Relaxed structures: PtAgCu2

Films of PtAgCu2 with (100) faces were cut to different thicknesses. Each has the bulk's composition, and bare surfaces. Indices refer to the conventional cell of the ordered crystal (I4/mmm). On the tetragonal axes of the simpler crystal in which Ag and Pt aren't told apart, (100) is of the type {110}. The in-plane lattice was held at the bulk's, and all atoms relaxed.

The (100) surface of PtAgCu2 (I4/mmm), 4.0 Å film, relaxed in r2SCAN:
8
Lattice="4.0506 0 0 0 6.7394 0 0 0 14.9954" pbc="T T F"
Ag 2.025 0 6.159
Cu 0 1.932 6.589
Cu 0 4.807 6.589
Pt 2.025 3.37 6.83
Pt 0 0 8.165
Cu 2.025 1.438 8.406
Cu 2.025 5.302 8.406
Ag 0 3.37 8.837

The (100) surface of PtAgCu2 (I4/mmm), 4.0 Å film, relaxed in PBEsol:
8
Lattice="3.9999 0 0 0 6.7788 0 0 0 14.9954" pbc="T T F"
Ag 2 0 6.199
Cu 0 1.921 6.59
Cu 0 4.857 6.59
Pt 2 3.389 6.823
Pt 0 0 8.172
Cu 2 1.468 8.405
Cu 2 5.311 8.405
Ag 0 3.389 8.796

The (100) surface of PtAgCu2 (I4/mmm), 6.0 Å film, relaxed in r2SCAN:
12
Lattice="4.0506 0 0 0 6.7394 0 0 0 16.9908" pbc="T T F"
Ag 2.025 0 6.419
Cu 0 1.747 6.525
Pt 2.025 3.37 6.538
Cu 0 4.992 6.525
Pt 0 0 8.495
Cu 2.025 1.654 8.495
Ag 0 3.37 8.495
Cu 2.025 5.085 8.495
Cu 0 1.747 10.465
Pt 2.025 3.37 10.453
Cu 0 4.992 10.465
Ag 2.025 0 10.572

The (100) surface of PtAgCu2 (I4/mmm), 6.0 Å film, relaxed in PBEsol:
12
Lattice="3.9999 0 0 0 6.7788 0 0 0 16.9908" pbc="T T F"
Ag 2 0 6.455
Cu 0 1.751 6.55
Pt 2 3.389 6.558
Cu 0 5.028 6.55
Pt 0 0 8.495
Cu 2 1.668 8.495
Ag 0 3.389 8.495
Cu 2 5.11 8.495
Cu 0 1.751 10.44
Pt 2 3.389 10.433
Cu 0 5.028 10.44
Ag 2 0 10.536

The (100) surface of PtAgCu2 (I4/mmm), 8.0 Å film, relaxed in r2SCAN:
16
Lattice="4.0506 0 0 0 6.7394 0 0 0 18.9861" pbc="T T F"
Ag 2.025 0 6.372
Cu 0 1.803 6.527
Pt 2.025 3.37 6.534
Cu 0 4.937 6.527
Pt 0 0 8.383
Cu 2.025 1.686 8.447
Cu 2.025 5.054 8.447
Ag 0 3.37 8.585
Ag 2.025 0 10.402
Cu 0 1.684 10.539
Cu 0 5.055 10.539
Pt 2.025 3.37 10.603
Pt 0 0 12.452
Cu 2.025 1.567 12.46
Cu 2.025 5.172 12.46
Ag 0 3.37 12.614

The (100) surface of PtAgCu2 (I4/mmm), 8.0 Å film, relaxed in PBEsol:
16
Lattice="3.9999 0 0 0 6.7788 0 0 0 18.9861" pbc="T T F"
Ag 2 0 6.424
Cu 0 1.797 6.56
Pt 2 3.389 6.573
Cu 0 4.982 6.56
Pt 0 0 8.408
Cu 2 1.695 8.468
Cu 2 5.084 8.468
Ag 0 3.389 8.582
Ag 2 0 10.404
Cu 0 1.694 10.519
Cu 0 5.085 10.519
Pt 2 3.389 10.578
Pt 0 0 12.413
Cu 2 1.592 12.426
Cu 2 5.186 12.426
Ag 0 3.389 12.562
